Relaxed structures: Ti8In2C3N3

The amount of Al in Ti8In2C3N3 was varied, by putting it in place of one In atom in cells of 64 and 32 atoms. In each cell the atoms and the lattice relaxed.

Ti8In2C3N3 (P-3m1), relaxed in PBEsol:
{"group": "P-3m1", "cell": {"a": 3.052, "c": 23.663}, "sites": [["C", "1a", 0, 0, 0], ["C", "2d", "1/3", "2/3", 0.8935], ["In", "2d", "1/3", "2/3", 0.2525], ["N", "1b", 0, 0, 0.5], ["N", "2d", "1/3", "2/3", 0.602], ["Ti", "2c", 0, 0, 0.1504], ["Ti", "2c", 0, 0, 0.3533], ["Ti", "2d", "1/3", "2/3", 0.0501], ["Ti", "2d", "1/3", "2/3", 0.4486]]}

Ti8In2C3N3 (P-3m1), relaxed in r2SCAN+D3(BJ)-ATM:
{"group": "P-3m1", "cell": {"a": 3.064, "c": 23.785}, "sites": [["C", "1a", 0, 0, 0], ["C", "2d", "1/3", "2/3", 0.8931], ["In", "2d", "1/3", "2/3", 0.2526], ["N", "1b", 0, 0, 0.5], ["N", "2d", "1/3", "2/3", 0.6018], ["Ti", "2c", 0, 0, 0.1506], ["Ti", "2c", 0, 0, 0.3531], ["Ti", "2d", "1/3", "2/3", 0.0501], ["Ti", "2d", "1/3", "2/3", 0.4485]]}

Ti8In2C3N3 (P-3m1), relaxed in HSE06:
{"group": "P-3m1", "cell": {"a": 3.058, "c": 23.749}, "sites": [["C", "1a", 0, 0, 0], ["C", "2d", "1/3", "2/3", 0.8932], ["In", "2d", "1/3", "2/3", 0.2528], ["N", "1b", 0, 0, 0.5], ["N", "2d", "1/3", "2/3", 0.6014], ["Ti", "2c", 0, 0, 0.1502], ["Ti", "2c", 0, 0, 0.3538], ["Ti", "2d", "1/3", "2/3", 0.0498], ["Ti", "2d", "1/3", "2/3", 0.4485]]}

Al substituting for In in Ti8In2C3N3 (P-3m1), 12.5% Al, relaxed in r2SCAN:
{"group": "P3m1", "cell": {"a": 6.136, "c": 23.809}, "sites": [["Al", "1a", 0, 0, 0.2532], ["C", "1a", 0, 0, 0.8936], ["C", "1b", "1/3", "2/3", 0.0008], ["C", "1c", "2/3", "1/3", 0.1083], ["C", "3d", 0, 0.5, 0.8936], ["C", "3d", 0.1666, 0.3331, 0.1077], ["C", "3d", 0.3334, 0.1667, 0.0007], ["In", "1c", "2/3", "1/3", 0.7473], ["In", "3d", 0.0006, 0.5003, 0.2525], ["In", "3d", 0.1667, 0.3333, 0.7474], ["N", "1a", 0, 0, 0.6013], ["N", "1b", "1/3", "2/3", 0.4992], ["N", "1c", "2/3", "1/3", 0.397], ["N", "3d", 0.1665, 0.3329, 0.3973], ["N", "3d", 0.3335, 0.1667, 0.4992], ["N", "3d", 0.5, 0, 0.6013], ["Ti", "1a", 0, 0, 0.0508], ["Ti", "1a", 0, 0, 0.4477], ["Ti", "1b", "1/3", "2/3", 0.1513], ["Ti", "1b", "1/3", "2/3", 0.3525], ["Ti", "1b", "1/3", "2/3", 0.6464], ["Ti", "1b", "1/3", "2/3", 0.8499], ["Ti", "1c", "2/3", "1/3", 0.5508], ["Ti", "1c", "2/3", "1/3", 0.9506], ["Ti", "3d", 0.1667, 0.3334, 0.9506], ["Ti", "3d", 0.1668, 0.3335, 0.5509], ["Ti", "3d", 0.331, 0.1655, 0.1519], ["Ti", "3d", 0.3313, 0.1656, 0.3517], ["Ti", "3d", 0.3333, 0.1666, 0.6464], ["Ti", "3d", 0.3334, 0.1667, 0.8499], ["Ti", "3d", 0.5001, 0.0002, 0.051], ["Ti", "3d", 0.5003, 0.0006, 0.4476]]}

Al substituting for In in Ti8In2C3N3 (P-3m1), 12.5% Al, relaxed in PBEsol:
{"group": "P3m1", "cell": {"a": 6.094, "c": 23.62}, "sites": [["Al", "1a", 0, 0, 0.2529], ["C", "1a", 0, 0, 0.8939], ["C", "1b", "1/3", "2/3", 0.0007], ["C", "1c", "2/3", "1/3", 0.1079], ["C", "3d", 0, 0.5, 0.894], ["C", "3d", 0.1666, 0.3332, 0.1073], ["C", "3d", 0.3334, 0.1667, 0.0007], ["In", "1c", "2/3", "1/3", 0.7475], ["In", "3d", 0.0003, 0.5002, 0.2524], ["In", "3d", 0.1666, 0.3333, 0.7476], ["N", "1a", 0, 0, 0.6015], ["N", "1b", "1/3", "2/3", 0.4992], ["N", "1c", "2/3", "1/3", 0.3968], ["N", "3d", 0, 0.5, 0.6016], ["N", "3d", 0.1665, 0.333, 0.3971], ["N", "3d", 0.3335, 0.1667, 0.4993], ["Ti", "1a", 0, 0, 0.0508], ["Ti", "1a", 0, 0, 0.4478], ["Ti", "1b", "1/3", "2/3", 0.1513], ["Ti", "1b", "1/3", "2/3", 0.3525], ["Ti", "1b", "1/3", "2/3", 0.6464], ["Ti", "1b", "1/3", "2/3", 0.8499], ["Ti", "1c", "2/3", "1/3", 0.5509], ["Ti", "1c", "2/3", "1/3", 0.9505], ["Ti", "3d", 0.1667, 0.3334, 0.9505], ["Ti", "3d", 0.1668, 0.3335, 0.5509], ["Ti", "3d", 0.3311, 0.1656, 0.1518], ["Ti", "3d", 0.3315, 0.1657, 0.3518], ["Ti", "3d", 0.3333, 0.1666, 0.6464], ["Ti", "3d", 0.3334, 0.1667, 0.8499], ["Ti", "3d", 0.5001, 0.0002, 0.051], ["Ti", "3d", 0.5003, 0.0006, 0.4476]]}

Al substituting for In in Ti8In2C3N3 (P-3m1), 12.5% Al, relaxed in r2SCAN+D3(BJ)-ATM:
{"group": "P3m1", "cell": {"a": 6.118, "c": 23.736}, "sites": [["Al", "1a", 0, 0, 0.2532], ["C", "1a", 0, 0, 0.8935], ["C", "1b", "1/3", "2/3", 0.0008], ["C", "1c", "2/3", "1/3", 0.1084], ["C", "3d", 0, 0.5, 0.8936], ["C", "3d", 0.1666, 0.3331, 0.1077], ["C", "3d", 0.3334, 0.1667, 0.0007], ["In", "1c", "2/3", "1/3", 0.7474], ["In", "3d", 0.0006, 0.5003, 0.2525], ["In", "3d", 0.1667, 0.3333, 0.7474], ["N", "1a", 0, 0, 0.6014], ["N", "1b", "1/3", "2/3", 0.4992], ["N", "1c", "2/3", "1/3", 0.3969], ["N", "3d", 0.1665, 0.3329, 0.3973], ["N", "3d", 0.3335, 0.1667, 0.4992], ["N", "3d", 0.5, 0, 0.6014], ["Ti", "1a", 0, 0, 0.0509], ["Ti", "1a", 0, 0, 0.4477], ["Ti", "1b", "1/3", "2/3", 0.1514], ["Ti", "1b", "1/3", "2/3", 0.3523], ["Ti", "1b", "1/3", "2/3", 0.6467], ["Ti", "1b", "1/3", "2/3", 0.8497], ["Ti", "1c", "2/3", "1/3", 0.5509], ["Ti", "1c", "2/3", "1/3", 0.9505], ["Ti", "3d", 0.1667, 0.3334, 0.9505], ["Ti", "3d", 0.1668, 0.3335, 0.5509], ["Ti", "3d", 0.331, 0.1655, 0.152], ["Ti", "3d", 0.3313, 0.1656, 0.3514], ["Ti", "3d", 0.3333, 0.1666, 0.6467], ["Ti", "3d", 0.3334, 0.1667, 0.8497], ["Ti", "3d", 0.5001, 0.0002, 0.0511], ["Ti", "3d", 0.5003, 0.0006, 0.4475]]}

Al substituting for In in Ti8In2C3N3 (P-3m1), 12.5% Al, relaxed in HSE06:
{"group": "P3m1", "cell": {"a": 6.107, "c": 23.686}, "sites": [["Al", "1a", 0, 0, 0.2535], ["C", "1a", 0, 0, 0.8936], ["C", "1b", "1/3", "2/3", 0.0008], ["C", "1c", "2/3", "1/3", 0.1083], ["C", "3d", 0, 0.5, 0.8937], ["C", "3d", 0.1666, 0.3331, 0.1077], ["C", "3d", 0.3334, 0.1667, 0.0008], ["In", "1c", "2/3", "1/3", 0.747], ["In", "3d", 0.0004, 0.5002, 0.2528], ["In", "3d", 0.1667, 0.3334, 0.7471], ["N", "1a", 0, 0, 0.6009], ["N", "1b", "1/3", "2/3", 0.4992], ["N", "1c", "2/3", "1/3", 0.3973], ["N", "3d", 0.1664, 0.3328, 0.3976], ["N", "3d", 0.3335, 0.1668, 0.4992], ["N", "3d", 0.5, 0.0001, 0.601], ["Ti", "1a", 0, 0, 0.0507], ["Ti", "1a", 0, 0, 0.4477], ["Ti", "1b", "1/3", "2/3", 0.1512], ["Ti", "1b", "1/3", "2/3", 0.353], ["Ti", "1b", "1/3", "2/3", 0.6458], ["Ti", "1b", "1/3", "2/3", 0.8501], ["Ti", "1c", "2/3", "1/3", 0.5509], ["Ti", "1c", "2/3", "1/3", 0.9508], ["Ti", "3d", 0.1667, 0.3335, 0.9507], ["Ti", "3d", 0.1668, 0.3336, 0.5509], ["Ti", "3d", 0.331, 0.1655, 0.1517], ["Ti", "3d", 0.3313, 0.1656, 0.3523], ["Ti", "3d", 0.3333, 0.1666, 0.6458], ["Ti", "3d", 0.3335, 0.1668, 0.8501], ["Ti", "3d", 0.5001, 0.0002, 0.0509], ["Ti", "3d", 0.5002, 0.0004, 0.4475]]}

Al substituting for In in Ti8In2C3N3 (P-3m1), 25% Al, relaxed in r2SCAN:
32
Lattice="3.063 0 0 -1.5315 2.6526 0 0 0 47.5143" pbc="T T T"
C 0 0 0.116
Ti 0 1.768 1.317
C 1.532 0.884 2.662
Ti 0 0 3.727
Al 0 1.768 6.005
Ti 0 0 8.235
N 1.532 0.884 9.339
Ti 0 1.768 10.532
N 0 0 11.762
Ti 1.532 0.884 12.995
N 0 1.768 14.196
Ti 0 0 15.275
In 1.532 0.884 17.678
Ti 0 0 20.124
C 0 1.768 21.165
Ti 1.532 0.884 22.523
C 0 0 23.718
Ti 0 1.768 24.914
C 1.532 0.884 26.272
Ti 0 0 27.313
In 0 1.768 29.758
Ti 0 0 32.162
N 1.532 0.884 33.241
Ti 0 1.768 34.442
N 0 0 35.673
Ti 1.532 0.884 36.905
N 0 1.768 38.106
Ti 0 0 39.184
In 1.532 0.884 41.588
Ti 0 0 44.035
C 0 1.768 45.075
Ti 1.532 0.884 46.435

Al substituting for In in Ti8In2C3N3 (P-3m1), 25% Al, relaxed in PBEsol:
32
Lattice="3.0424 0 0 -1.5212 2.6348 0 0 0 47.1412" pbc="T T T"
C 0 0 0.11
Ti 0 1.757 1.301
C 1.521 0.878 2.629
Ti 0 0 3.689
Al 0 1.757 5.953
Ti 0 0 8.179
N 1.521 0.878 9.264
Ti 0 1.757 10.455
N 0 0 11.675
Ti 1.521 0.878 12.898
N 0 1.757 14.095
Ti 0 0 15.158
In 1.521 0.878 17.548
Ti 0 0 19.968
C 0 1.757 21.01
Ti 1.521 0.878 22.346
C 0 0 23.534
Ti 0 1.757 24.721
C 1.521 0.878 26.058
Ti 0 0 27.1
In 0 1.757 29.52
Ti 0 0 31.91
N 1.521 0.878 32.973
Ti 0 1.757 34.17
N 0 0 35.391
Ti 1.521 0.878 36.613
N 0 1.757 37.81
Ti 0 0 38.873
In 1.521 0.878 41.263
Ti 0 0 43.685
C 0 1.757 44.726
Ti 1.521 0.878 46.064

Al substituting for In in Ti8In2C3N3 (P-3m1), 25% Al, relaxed in r2SCAN+D3(BJ)-ATM:
32
Lattice="3.0537 0 0 -1.5269 2.6446 0 0 0 47.3688" pbc="T T T"
C 0 0 0.115
Ti 0 1.763 1.315
C 1.527 0.882 2.655
Ti 0 0 3.72
Al 0 1.763 5.985
Ti 0 0 8.203
N 1.527 0.882 9.308
Ti 0 1.763 10.498
N 0 0 11.726
Ti 1.527 0.882 12.956
N 0 1.763 14.154
Ti 0 0 15.234
In 1.527 0.882 17.626
Ti 0 0 20.057
C 0 1.763 21.099
Ti 1.527 0.882 22.452
C 0 0 23.646
Ti 0 1.763 24.839
C 1.527 0.882 26.192
Ti 0 0 27.234
In 0 1.763 29.665
Ti 0 0 32.058
N 1.527 0.882 33.137
Ti 0 1.763 34.335
N 0 0 35.564
Ti 1.527 0.882 36.793
N 0 1.763 37.991
Ti 0 0 39.07
In 1.527 0.882 41.463
Ti 0 0 43.895
C 0 1.763 44.937
Ti 1.527 0.882 46.292

Al substituting for In in Ti8In2C3N3 (P-3m1), 25% Al, relaxed in HSE06:
32
Lattice="3.0482 0 0 -1.5241 2.6398 0 0 0 47.2755" pbc="T T T"
C 0 0 0.118
Ti 0 1.76 1.309
C 1.524 0.88 2.65
Ti 0 0 3.705
Al 0 1.76 5.979
Ti 0 0 8.205
N 1.524 0.88 9.298
Ti 0 1.76 10.478
N 0 0 11.701
Ti 1.524 0.88 12.928
N 0 1.76 14.116
Ti 0 0 15.183
In 1.524 0.88 17.583
Ti 0 0 20.025
C 0 1.76 21.058
Ti 1.524 0.88 22.412
C 0 0 23.598
Ti 0 1.76 24.784
C 1.524 0.88 26.137
Ti 0 0 27.17
In 0 1.76 29.613
Ti 0 0 32.014
N 1.524 0.88 33.081
Ti 0 1.76 34.269
N 0 0 35.495
Ti 1.524 0.88 36.719
N 0 1.76 37.909
Ti 0 0 38.975
In 1.524 0.88 41.376
Ti 0 0 43.821
C 0 1.76 44.853
Ti 1.524 0.88 46.209
